Relaxed structures: Y2ScInN4

In Y2ScInN4, one In atom in 4 was replaced by Mg, Si or Sn. All runs used one cell of 32 atoms, in which the atoms and the lattice relaxed.

Y2ScInN4 (I-4m2), relaxed in PBEsol (VASP):
{"group": "I-4m2", "cell": {"a": 4.74, "c": 9.373}, "sites": [["In", "2b", 0, 0, 0.5], ["N", "4e", 0, 0, 0.2485], ["N", "4f", 0, 0.5, 0.5098], ["Sc", "2d", 0, 0.5, 0.75], ["Y", "2a", 0, 0, 0], ["Y", "2c", 0, 0.5, 0.25]]}

Mg substituting for In in Y2ScInN4 (I-4m2), 1 in 4, relaxed in PBEsol (VASP):
{"group": "I-42m", "cell": {"a": 6.68, "c": 18.746}, "sites": [["In", "2b", 0, 0, 0.5], ["In", "4d", 0, 0.5, 0.25], ["Mg", "2a", 0, 0, 0], ["N", "4e", 0, 0, 0.1253], ["N", "4e", 0, 0, 0.3742], ["N", "8h", 0, 0.5, 0.1242], ["N", "8i", 0.2474, 0.2474, 0.0052], ["N", "8i", 0.2498, 0.2498, 0.2455], ["Sc", "8i", 0.247, 0.247, 0.1234], ["Y", "4c", 0, 0.5, 0], ["Y", "4e", 0, 0, 0.2504], ["Y", "8i", 0.2493, 0.2493, 0.8762]]}

Si substituting for In in Y2ScInN4 (I-4m2), 1 in 4, relaxed in PBEsol (VASP):
32
Lattice="4.7637 4.6794 -0.0279 -4.7658 4.6814 0.0281 -0.0559 4.6805 9.3625" pbc="T T T"
In -2.383 2.343 0.018
In 2.382 2.348 -0.009
Y 0.013 4.685 0.049
N 0.001 2.332 0.14
N 0 7.039 0.138
Sc -0.024 2.306 2.347
Y -2.334 4.686 2.298
Sc -0.024 7.062 2.345
N -0.021 4.693 2.425
Y 2.367 4.686 2.364
N -2.356 7.033 2.387
N 2.411 7.019 2.359
N 0.052 9.366 2.469
Si 0.339 9.364 4.303
N -0.055 7.58 4.605
N -0.056 11.149 4.606
In -0.078 4.673 4.704
Y 2.354 6.971 4.682
Y -2.405 7.082 4.71
N 2.125 9.366 4.703
N 2.065 4.683 4.791
N -0.247 4.689 7.004
N -2.453 7.03 7.031
N 2.312 7.022 7.003
Y -0.055 7.096 7.015
Sc 2.316 9.366 7.039
Y -0.057 11.635 7.014
Sc -2.361 9.367 7.056
N -0.164 9.367 7.194
Y -0.062 4.685 9.347
N -2.471 9.366 9.312
N 2.324 9.365 9.314

Sn substituting for In in Y2ScInN4 (I-4m2), 1 in 4, relaxed in PBEsol (VASP):
{"group": "I-42m", "cell": {"a": 6.704, "c": 18.741}, "sites": [["In", "2b", 0, 0, 0.5], ["In", "4d", 0, 0.5, 0.25], ["N", "4e", 0, 0, 0.1244], ["N", "4e", 0, 0, 0.3746], ["N", "8h", 0, 0.5, 0.1245], ["N", "8i", 0.244, 0.244, 0.0043], ["N", "8i", 0.2499, 0.2499, 0.2452], ["Sc", "8i", 0.2495, 0.2495, 0.6258], ["Sn", "2a", 0, 0, 0], ["Y", "4c", 0, 0.5, 0], ["Y", "4e", 0, 0, 0.2498], ["Y", "8i", 0.2496, 0.2496, 0.3742]]}
